Relaxed structures: Bi5SbSe2Te7

In Bi5SbSe2Te7, every Bi atom was replaced by Sc, Ga, As or In. Each began in the structure of Bi5SbSe2Te7, and the atoms and the lattice relaxed within its symmetry.

Bi5SbSe2Te7 (P3m1), relaxed in r2SCAN+rVV10 (our DFT code):
{"group": "P3m1", "cell": {"a": 4.319, "c": 30.838}, "sites": [["Bi", "1a", 0, 0, 0.3905], ["Bi", "1a", 0, 0, 0.6015], ["Bi", "1b", "1/3", "2/3", 0.0675], ["Bi", "1c", "2/3", "1/3", 0.736], ["Bi", "1c", "2/3", "1/3", 0.9478], ["Sb", "1b", "1/3", "2/3", 0.2594], ["Se", "1a", 0, 0, 0.0079], ["Se", "1c", "2/3", "1/3", 0.1151], ["Te", "1a", 0, 0, 0.2054], ["Te", "1a", 0, 0, 0.7927], ["Te", "1b", "1/3", "2/3", 0.4476], ["Te", "1b", "1/3", "2/3", 0.6691], ["Te", "1b", "1/3", "2/3", 0.891], ["Te", "1c", "2/3", "1/3", 0.3235], ["Te", "1c", "2/3", "1/3", 0.5449]]}

Bi5SbSe2Te7 (P3m1), relaxed in LDA (SIESTA):
{"group": "P3m1", "cell": {"a": 4.313, "c": 29.422}, "sites": [["Bi", "1a", 0, 0, 0.3925], ["Bi", "1a", 0, 0, 0.5994], ["Bi", "1b", "1/3", "2/3", 0.0693], ["Bi", "1c", "2/3", "1/3", 0.738], ["Bi", "1c", "2/3", "1/3", 0.9458], ["Sb", "1b", "1/3", "2/3", 0.2571], ["Se", "1a", 0, 0, 0.008], ["Se", "1c", "2/3", "1/3", 0.1202], ["Te", "1a", 0, 0, 0.2003], ["Te", "1a", 0, 0, 0.798], ["Te", "1b", "1/3", "2/3", 0.4529], ["Te", "1b", "1/3", "2/3", 0.6691], ["Te", "1b", "1/3", "2/3", 0.8861], ["Te", "1c", "2/3", "1/3", 0.3238], ["Te", "1c", "2/3", "1/3", 0.5395]]}

Sc5SbSe2Te7 (P3m1), relaxed in rVV10 (our DFT code):
{"group": "P3m1", "cell": {"a": 4.124, "c": 30.263}, "sites": [["Sb", "1b", "1/3", "2/3", 0.2609], ["Sc", "1a", 0, 0, 0.3962], ["Sc", "1a", 0, 0, 0.607], ["Sc", "1b", "1/3", "2/3", 0.0595], ["Sc", "1c", "2/3", "1/3", 0.7347], ["Sc", "1c", "2/3", "1/3", 0.9463], ["Se", "1a", 0, 0, 0.0029], ["Se", "1c", "2/3", "1/3", 0.1011], ["Te", "1a", 0, 0, 0.202], ["Te", "1a", 0, 0, 0.7868], ["Te", "1b", "1/3", "2/3", 0.4484], ["Te", "1b", "1/3", "2/3", 0.6712], ["Te", "1b", "1/3", "2/3", 0.8939], ["Te", "1c", "2/3", "1/3", 0.334], ["Te", "1c", "2/3", "1/3", 0.5553]]}

Sc5SbSe2Te7 (P3m1), relaxed in r2SCAN+rVV10 (our DFT code):
{"group": "P3m1", "cell": {"a": 4.079, "c": 30.195}, "sites": [["Sb", "1b", "1/3", "2/3", 0.2625], ["Sc", "1a", 0, 0, 0.3952], ["Sc", "1a", 0, 0, 0.6073], ["Sc", "1b", "1/3", "2/3", 0.0593], ["Sc", "1c", "2/3", "1/3", 0.7338], ["Sc", "1c", "2/3", "1/3", 0.9468], ["Se", "1a", 0, 0, 0.003], ["Se", "1c", "2/3", "1/3", 0.1002], ["Te", "1a", 0, 0, 0.2048], ["Te", "1a", 0, 0, 0.7855], ["Te", "1b", "1/3", "2/3", 0.4468], ["Te", "1b", "1/3", "2/3", 0.6709], ["Te", "1b", "1/3", "2/3", 0.8949], ["Te", "1c", "2/3", "1/3", 0.333], ["Te", "1c", "2/3", "1/3", 0.5559]]}

Sc5SbSe2Te7 (P3m1), relaxed in LDA (SIESTA):
{"group": "P3m1", "cell": {"a": 3.994, "c": 29.287}, "sites": [["Sb", "1b", "1/3", "2/3", 0.2599], ["Sc", "1a", 0, 0, 0.3964], ["Sc", "1a", 0, 0, 0.6074], ["Sc", "1b", "1/3", "2/3", 0.059], ["Sc", "1c", "2/3", "1/3", 0.7351], ["Sc", "1c", "2/3", "1/3", 0.9469], ["Se", "1a", 0, 0, 0.003], ["Se", "1c", "2/3", "1/3", 0.1029], ["Te", "1a", 0, 0, 0.1987], ["Te", "1a", 0, 0, 0.789], ["Te", "1b", "1/3", "2/3", 0.4504], ["Te", "1b", "1/3", "2/3", 0.6714], ["Te", "1b", "1/3", "2/3", 0.8925], ["Te", "1c", "2/3", "1/3", 0.3338], ["Te", "1c", "2/3", "1/3", 0.5537]]}

Ga5SbSe2Te7 (P3m1), unstable to distortion according to a learned potential, relaxed in rVV10 (our DFT code):
{"group": "P3m1", "cell": {"a": 4.11, "c": 28.596}, "sites": [["Ga", "1a", 0, 0, 0.4028], ["Ga", "1a", 0, 0, 0.6079], ["Ga", "1b", "1/3", "2/3", 0.058], ["Ga", "1c", "2/3", "1/3", 0.7408], ["Ga", "1c", "2/3", "1/3", 0.9386], ["Sb", "1b", "1/3", "2/3", 0.2596], ["Se", "1a", 0, 0, 0.9972], ["Se", "1c", "2/3", "1/3", 0.1006], ["Te", "1a", 0, 0, 0.195], ["Te", "1a", 0, 0, 0.7924], ["Te", "1b", "1/3", "2/3", 0.4525], ["Te", "1b", "1/3", "2/3", 0.676], ["Te", "1b", "1/3", "2/3", 0.8874], ["Te", "1c", "2/3", "1/3", 0.3335], ["Te", "1c", "2/3", "1/3", 0.5577]]}

Ga5SbSe2Te7 (P3m1), unstable to distortion according to a learned potential, relaxed in r2SCAN+rVV10 (our DFT code):
{"group": "P3m1", "cell": {"a": 3.974, "c": 29.342}, "sites": [["Ga", "1a", 0, 0, 0.3974], ["Ga", "1a", 0, 0, 0.6076], ["Ga", "1b", "1/3", "2/3", 0.0598], ["Ga", "1c", "2/3", "1/3", 0.7367], ["Ga", "1c", "2/3", "1/3", 0.944], ["Sb", "1b", "1/3", "2/3", 0.2609], ["Se", "1a", 0, 0, 0.0039], ["Se", "1c", "2/3", "1/3", 0.1007], ["Te", "1a", 0, 0, 0.1986], ["Te", "1a", 0, 0, 0.7852], ["Te", "1b", "1/3", "2/3", 0.4451], ["Te", "1b", "1/3", "2/3", 0.6718], ["Te", "1b", "1/3", "2/3", 0.8969], ["Te", "1c", "2/3", "1/3", 0.3325], ["Te", "1c", "2/3", "1/3", 0.5588]]}

Ga5SbSe2Te7 (P3m1), unstable to distortion according to a learned potential, relaxed in LDA (SIESTA):
{"group": "P3m1", "cell": {"a": 3.994, "c": 27.608}, "sites": [["Ga", "1a", 0, 0, 0.4031], ["Ga", "1a", 0, 0, 0.608], ["Ga", "1b", "1/3", "2/3", 0.0573], ["Ga", "1c", "2/3", "1/3", 0.7398], ["Ga", "1c", "2/3", "1/3", 0.9387], ["Sb", "1b", "1/3", "2/3", 0.2601], ["Se", "1a", 0, 0, 0.9977], ["Se", "1c", "2/3", "1/3", 0.1016], ["Te", "1a", 0, 0, 0.1932], ["Te", "1a", 0, 0, 0.7924], ["Te", "1b", "1/3", "2/3", 0.4547], ["Te", "1b", "1/3", "2/3", 0.6749], ["Te", "1b", "1/3", "2/3", 0.8866], ["Te", "1c", "2/3", "1/3", 0.3356], ["Te", "1c", "2/3", "1/3", 0.5563]]}

As5SbSe2Te7 (P3m1), relaxed in rVV10 (our DFT code):
{"group": "P3m1", "cell": {"a": 4.14, "c": 29.294}, "sites": [["As", "1a", 0, 0, 0.3978], ["As", "1a", 0, 0, 0.6056], ["As", "1b", "1/3", "2/3", 0.0602], ["As", "1c", "2/3", "1/3", 0.7354], ["As", "1c", "2/3", "1/3", 0.9451], ["Sb", "1b", "1/3", "2/3", 0.2598], ["Se", "1a", 0, 0, 0.0034], ["Se", "1c", "2/3", "1/3", 0.107], ["Te", "1a", 0, 0, 0.1976], ["Te", "1a", 0, 0, 0.7904], ["Te", "1b", "1/3", "2/3", 0.4527], ["Te", "1b", "1/3", "2/3", 0.6708], ["Te", "1b", "1/3", "2/3", 0.8902], ["Te", "1c", "2/3", "1/3", 0.3336], ["Te", "1c", "2/3", "1/3", 0.5505]]}

As5SbSe2Te7 (P3m1), relaxed in r2SCAN+rVV10 (our DFT code):
{"group": "P3m1", "cell": {"a": 4.032, "c": 29.461}, "sites": [["As", "1a", 0, 0, 0.3956], ["As", "1a", 0, 0, 0.6078], ["As", "1b", "1/3", "2/3", 0.0587], ["As", "1c", "2/3", "1/3", 0.7335], ["As", "1c", "2/3", "1/3", 0.9473], ["Sb", "1b", "1/3", "2/3", 0.2615], ["Se", "1a", 0, 0, 0.0036], ["Se", "1c", "2/3", "1/3", 0.1045], ["Te", "1a", 0, 0, 0.2002], ["Te", "1a", 0, 0, 0.7875], ["Te", "1b", "1/3", "2/3", 0.4493], ["Te", "1b", "1/3", "2/3", 0.6708], ["Te", "1b", "1/3", "2/3", 0.8932], ["Te", "1c", "2/3", "1/3", 0.333], ["Te", "1c", "2/3", "1/3", 0.5537]]}

As5SbSe2Te7 (P3m1), relaxed in LDA (SIESTA):
{"group": "P3m1", "cell": {"a": 4.053, "c": 28.135}, "sites": [["As", "1a", 0, 0, 0.3986], ["As", "1a", 0, 0, 0.6053], ["As", "1b", "1/3", "2/3", 0.0602], ["As", "1c", "2/3", "1/3", 0.7357], ["As", "1c", "2/3", "1/3", 0.9446], ["Sb", "1b", "1/3", "2/3", 0.2595], ["Se", "1a", 0, 0, 0.0032], ["Se", "1c", "2/3", "1/3", 0.1087], ["Te", "1a", 0, 0, 0.1951], ["Te", "1a", 0, 0, 0.7929], ["Te", "1b", "1/3", "2/3", 0.4556], ["Te", "1b", "1/3", "2/3", 0.6708], ["Te", "1b", "1/3", "2/3", 0.8877], ["Te", "1c", "2/3", "1/3", 0.3339], ["Te", "1c", "2/3", "1/3", 0.5481]]}

In5SbSe2Te7 (P3m1), relaxed in rVV10 (our DFT code):
{"group": "P3m1", "cell": {"a": 4.309, "c": 29.122}, "sites": [["In", "1a", 0, 0, 0.3981], ["In", "1a", 0, 0, 0.6023], ["In", "1b", "1/3", "2/3", 0.065], ["In", "1c", "2/3", "1/3", 0.7394], ["In", "1c", "2/3", "1/3", 0.9413], ["Sb", "1b", "1/3", "2/3", 0.2586], ["Se", "1a", 0, 0, 0.0034], ["Se", "1c", "2/3", "1/3", 0.1098], ["Te", "1a", 0, 0, 0.1991], ["Te", "1a", 0, 0, 0.7931], ["Te", "1b", "1/3", "2/3", 0.4516], ["Te", "1b", "1/3", "2/3", 0.671], ["Te", "1b", "1/3", "2/3", 0.888], ["Te", "1c", "2/3", "1/3", 0.3303], ["Te", "1c", "2/3", "1/3", 0.5489]]}

In5SbSe2Te7 (P3m1), relaxed in r2SCAN+rVV10 (our DFT code):
{"group": "P3m1", "cell": {"a": 4.185, "c": 29.846}, "sites": [["In", "1a", 0, 0, 0.3947], ["In", "1a", 0, 0, 0.6043], ["In", "1b", "1/3", "2/3", 0.0642], ["In", "1c", "2/3", "1/3", 0.7372], ["In", "1c", "2/3", "1/3", 0.9442], ["Sb", "1b", "1/3", "2/3", 0.2604], ["Se", "1a", 0, 0, 0.0055], ["Se", "1c", "2/3", "1/3", 0.1066], ["Te", "1a", 0, 0, 0.2026], ["Te", "1a", 0, 0, 0.7884], ["Te", "1b", "1/3", "2/3", 0.4455], ["Te", "1b", "1/3", "2/3", 0.6707], ["Te", "1b", "1/3", "2/3", 0.8939], ["Te", "1c", "2/3", "1/3", 0.3286], ["Te", "1c", "2/3", "1/3", 0.5531]]}

In5SbSe2Te7 (P3m1), relaxed in LDA (SIESTA):
{"group": "P3m1", "cell": {"a": 4.193, "c": 28.041}, "sites": [["In", "1a", 0, 0, 0.3988], ["In", "1a", 0, 0, 0.6024], ["In", "1b", "1/3", "2/3", 0.0646], ["In", "1c", "2/3", "1/3", 0.7388], ["In", "1c", "2/3", "1/3", 0.9411], ["Sb", "1b", "1/3", "2/3", 0.2589], ["Se", "1a", 0, 0, 0.0033], ["Se", "1c", "2/3", "1/3", 0.1109], ["Te", "1a", 0, 0, 0.1972], ["Te", "1a", 0, 0, 0.7936], ["Te", "1b", "1/3", "2/3", 0.4538], ["Te", "1b", "1/3", "2/3", 0.6706], ["Te", "1b", "1/3", "2/3", 0.8867], ["Te", "1c", "2/3", "1/3", 0.3317], ["Te", "1c", "2/3", "1/3", 0.5476]]}

In5SbSe2Te7 (P3m1), held on the lattice of Bi5SbSe2Te7, relaxed in r2SCAN+D3(BJ) (our DFT code):
{"group": "P3m1", "cell": {"a": 4.317, "c": 30.823}, "sites": [["In", "1a", 0, 0, 0.3869], ["In", "1a", 0, 0, 0.6102], ["In", "1b", "1/3", "2/3", 0.0635], ["In", "1c", "2/3", "1/3", 0.7395], ["In", "1c", "2/3", "1/3", 0.9467], ["Sb", "1b", "1/3", "2/3", 0.2583], ["Se", "1a", 0, 0, 0.0065], ["Se", "1c", "2/3", "1/3", 0.1024], ["Te", "1a", 0, 0, 0.204], ["Te", "1a", 0, 0, 0.7872], ["Te", "1b", "1/3", "2/3", 0.4343], ["Te", "1b", "1/3", "2/3", 0.675], ["Te", "1b", "1/3", "2/3", 0.9], ["Te", "1c", "2/3", "1/3", 0.3229], ["Te", "1c", "2/3", "1/3", 0.5627]]}

In5SbSe2Te7 (P3m1), held on the lattice of Bi5SbSe2Te7, relaxed in rVV10 (our DFT code):
{"group": "P3m1", "cell": {"a": 4.416, "c": 30.472}, "sites": [["In", "1a", 0, 0, 0.3936], ["In", "1a", 0, 0, 0.6066], ["In", "1b", "1/3", "2/3", 0.0632], ["In", "1c", "2/3", "1/3", 0.7408], ["In", "1c", "2/3", "1/3", 0.942], ["Sb", "1b", "1/3", "2/3", 0.2589], ["Se", "1a", 0, 0, 0.0032], ["Se", "1c", "2/3", "1/3", 0.1045], ["Te", "1a", 0, 0, 0.2027], ["Te", "1a", 0, 0, 0.7911], ["Te", "1b", "1/3", "2/3", 0.4431], ["Te", "1b", "1/3", "2/3", 0.6743], ["Te", "1b", "1/3", "2/3", 0.8925], ["Te", "1c", "2/3", "1/3", 0.3266], ["Te", "1c", "2/3", "1/3", 0.557]]}

In5SbSe2Te7 (P3m1), held on the lattice of Bi5SbSe2Te7, relaxed in r2SCAN+rVV10 (our DFT code):
{"group": "P3m1", "cell": {"a": 4.319, "c": 30.804}, "sites": [["In", "1a", 0, 0, 0.387], ["In", "1a", 0, 0, 0.6102], ["In", "1b", "1/3", "2/3", 0.0634], ["In", "1c", "2/3", "1/3", 0.7396], ["In", "1c", "2/3", "1/3", 0.9466], ["Sb", "1b", "1/3", "2/3", 0.2583], ["Se", "1a", 0, 0, 0.0064], ["Se", "1c", "2/3", "1/3", 0.1024], ["Te", "1a", 0, 0, 0.2038], ["Te", "1a", 0, 0, 0.7874], ["Te", "1b", "1/3", "2/3", 0.4345], ["Te", "1b", "1/3", "2/3", 0.675], ["Te", "1b", "1/3", "2/3", 0.8998], ["Te", "1c", "2/3", "1/3", 0.323], ["Te", "1c", "2/3", "1/3", 0.5626]]}

In5SbSe2Te7 (P3m1), held on the lattice of Bi5SbSe2Te7, relaxed in LDA (SIESTA):
{"group": "P3m1", "cell": {"a": 4.313, "c": 29.39}, "sites": [["In", "1a", 0, 0, 0.3745], ["In", "1a", 0, 0, 0.6263], ["In", "1b", "1/3", "2/3", 0.0611], ["In", "1c", "2/3", "1/3", 0.7567], ["In", "1c", "2/3", "1/3", 0.9437], ["Sb", "1b", "1/3", "2/3", 0.2422], ["Se", "1a", 0, 0, 0.002], ["Se", "1c", "2/3", "1/3", 0.1029], ["Te", "1a", 0, 0, 0.1849], ["Te", "1a", 0, 0, 0.8083], ["Te", "1b", "1/3", "2/3", 0.4238], ["Te", "1b", "1/3", "2/3", 0.694], ["Te", "1b", "1/3", "2/3", 0.8933], ["Te", "1c", "2/3", "1/3", 0.309], ["Te", "1c", "2/3", "1/3", 0.5773]]}
